Relaxed structures: CsCl

Films of CsCl with (001) faces were cut to different thicknesses. Each has the bulk's composition, and bare surfaces. The in-plane lattice was held at the bulk's, and all atoms relaxed.

The (001) surface of CsCl (Fm-3m), 3.4 Å film, relaxed in PBEsol+D3(BJ) (GPAW):
2
Lattice="4.7916 0 0 0 4.7916 0 0 0 13" pbc="T T F"
Cl 0 0 6.5
Cs 2.396 2.396 6.5

The (001) surface of CsCl (Fm-3m), 6.9 Å film, relaxed in PBEsol (Quantum ESPRESSO):
4
Lattice="4.8683 0 0 0 4.8683 0 0 0 16.4446" pbc="T T F"
Cs 2.434 2.434 6.519
Cl 0 0 6.566
Cs 0 0 9.926
Cl 2.434 2.434 9.878

The (001) surface of CsCl (Fm-3m), 6.9 Å film, relaxed in PBEsol+D3(BJ) (GPAW):
4
Lattice="4.7916 0 0 0 4.7916 0 0 0 16.4446" pbc="T T F"
Cs 2.396 2.396 6.51
Cl 0 0 6.577
Cs 0 0 9.935
Cl 2.396 2.396 9.868

The (001) surface of CsCl (Fm-3m), 10.3 Å film, relaxed in PBEsol (Quantum ESPRESSO):
6
Lattice="4.8683 0 0 0 4.8683 0 0 0 19.8892" pbc="T T F"
Cl 0 0 6.534
Cs 2.434 2.434 6.529
Cs 0 0 9.945
Cl 2.434 2.434 9.945
Cl 0 0 13.356
Cs 2.434 2.434 13.36

The (001) surface of CsCl (Fm-3m), 10.3 Å film, relaxed in PBEsol+D3(BJ) (GPAW):
6
Lattice="4.7916 0 0 0 4.7916 0 0 0 19.8892" pbc="T T F"
Cs 2.396 2.396 6.549
Cl 0 0 6.554
Cs 0 0 9.945
Cl 2.396 2.396 9.945
Cl 0 0 13.335
Cs 2.396 2.396 13.34

The (001) surface of CsCl (Fm-3m), 13.8 Å film, relaxed in PBEsol+D3(BJ) (GPAW):
8
Lattice="4.7916 0 0 0 4.7916 0 0 0 23.3338" pbc="T T F"
Cl 0 0 6.594
Cs 2.396 2.396 6.563
Cl 2.396 2.396 9.936
Cs 0 0 9.978
Cl 0 0 13.397
Cs 2.396 2.396 13.356
Cl 2.396 2.396 16.74
Cs 0 0 16.771
